Relaxed structures: LiAc2FeO6

One point defect at a time was put into LiAc2FeO6: Fe-on-Li antisite; O vacancy; Li-on-Fe antisite. The perfect cell has 40 atoms. Its lattice was held, and the atoms relaxed.

LiAc2FeO6 (Fm-3m), spin-polarized, not the ground state, relaxed in r2SCAN:
{"group": "Fm-3m", "cell": {"a": 7.783}, "sites": [["Ac", "8c", 0.25, 0.25, 0.25], ["Fe", "4b", 0, 0, 0.5], ["Li", "4a", 0, 0, 0], ["O", "24e", 0, 0, 0.2628]]}

LiAc2FeO6 (Fm-3m), spin-polarized, not the ground state, relaxed in PBEsol:
{"group": "Fm-3m", "cell": {"a": 7.716}, "sites": [["Ac", "8c", 0.25, 0.25, 0.25], ["Fe", "4b", 0, 0, 0.5], ["Li", "4a", 0, 0, 0], ["O", "24e", 0, 0, 0.2616]]}

A neutral Fe-on-Li antisite in LiAc2FeO6 (Fm-3m), 40-atom cell, spin-polarized, not the ground state, relaxed in r2SCAN:
{"group": "Pm-3m", "cell": {"a": 7.783}, "sites": [["Ac", "8g", 0.2535, 0.2535, 0.2535], ["Fe", "1a", 0, 0, 0], ["Fe", "1b", 0.5, 0.5, 0.5], ["Fe", "3d", 0, 0, 0.5], ["Li", "3c", 0, 0.5, 0.5], ["O", "6e", 0, 0, 0.2421], ["O", "6f", 0.2622, 0.5, 0.5], ["O", "12h", 0, 0.237, 0.5]]}

A neutral Fe-on-Li antisite in LiAc2FeO6 (Fm-3m), 40-atom cell, spin-polarized, not the ground state, relaxed in PBEsol:
{"group": "Pm-3m", "cell": {"a": 7.716}, "sites": [["Ac", "8g", 0.2537, 0.2537, 0.2537], ["Fe", "1a", 0, 0, 0], ["Fe", "1b", 0.5, 0.5, 0.5], ["Fe", "3d", 0, 0, 0.5], ["Li", "3c", 0, 0.5, 0.5], ["O", "6e", 0, 0, 0.2518], ["O", "6f", 0.2611, 0.5, 0.5], ["O", "12h", 0, 0.2384, 0.5]]}

A neutral O vacancy in LiAc2FeO6 (Fm-3m), 40-atom cell, spin-polarized, not the ground state, relaxed in r2SCAN:
{"group": "P4mm", "cell": {"a": 7.783, "c": 7.783}, "sites": [["Ac", "4d", 0.242, 0.242, 0.2507], ["Ac", "4d", 0.2489, 0.2489, 0.7559], ["Fe", "1a", 0, 0, 0.5082], ["Fe", "1b", 0.5, 0.5, 0.5025], ["Fe", "2c", 0, 0.5, 0.0054], ["Li", "1a", 0, 0, 0.9986], ["Li", "1b", 0.5, 0.5, 0.9814], ["Li", "2c", 0, 0.5, 0.4987], ["O", "1a", 0, 0, 0.2663], ["O", "1a", 0, 0, 0.7413], ["O", "1b", 0.5, 0.5, 0.7445], ["O", "2c", 0, 0.5, 0.2377], ["O", "2c", 0, 0.5, 0.7652], ["O", "4e", 0, 0.2376, 0.5054], ["O", "4e", 0, 0.2605, 0.9991], ["O", "4f", 0.242, 0.5, 0.0106], ["O", "4f", 0.2673, 0.5, 0.4736]]}

A neutral O vacancy in LiAc2FeO6 (Fm-3m), 40-atom cell, spin-polarized, not the ground state, relaxed in PBEsol:
{"group": "P4mm", "cell": {"a": 7.716, "c": 7.716}, "sites": [["Ac", "4d", 0.2419, 0.2419, 0.2512], ["Ac", "4d", 0.2488, 0.2488, 0.7543], ["Fe", "1a", 0, 0, 0.5074], ["Fe", "1b", 0.5, 0.5, 0.5018], ["Fe", "2c", 0, 0.5, 0.0051], ["Li", "1a", 0, 0, 0.9987], ["Li", "1b", 0.5, 0.5, 0.9839], ["Li", "2c", 0, 0.5, 0.4991], ["O", "1a", 0, 0, 0.2632], ["O", "1a", 0, 0, 0.7435], ["O", "1b", 0.5, 0.5, 0.7452], ["O", "2c", 0, 0.5, 0.2398], ["O", "2c", 0, 0.5, 0.7629], ["O", "4e", 0, 0.2387, 0.5051], ["O", "4e", 0, 0.2604, 0.9991], ["O", "4f", 0.2422, 0.5, 0.0106], ["O", "4f", 0.2658, 0.5, 0.475]]}

A neutral Li-on-Fe antisite in LiAc2FeO6 (Fm-3m), 40-atom cell, spin-polarized, not the ground state, relaxed in r2SCAN:
{"group": "Pm-3m", "cell": {"a": 7.783}, "sites": [["Ac", "8g", 0.2529, 0.2529, 0.2529], ["Fe", "3d", 0, 0, 0.5], ["Li", "1a", 0, 0, 0], ["Li", "1b", 0.5, 0.5, 0.5], ["Li", "3c", 0, 0.5, 0.5], ["O", "6e", 0, 0, 0.2642], ["O", "6f", 0.2491, 0.5, 0.5], ["O", "12h", 0, 0.2375, 0.5]]}

A neutral Li-on-Fe antisite in LiAc2FeO6 (Fm-3m), 40-atom cell, spin-polarized, not the ground state, relaxed in PBEsol:
{"group": "Pm-3m", "cell": {"a": 7.716}, "sites": [["Ac", "8g", 0.2542, 0.2542, 0.2542], ["Fe", "3d", 0, 0, 0.5], ["Li", "1a", 0, 0, 0], ["Li", "1b", 0.5, 0.5, 0.5], ["Li", "3c", 0, 0.5, 0.5], ["O", "6e", 0, 0, 0.2634], ["O", "6f", 0.2479, 0.5, 0.5], ["O", "12h", 0, 0.2385, 0.5]]}
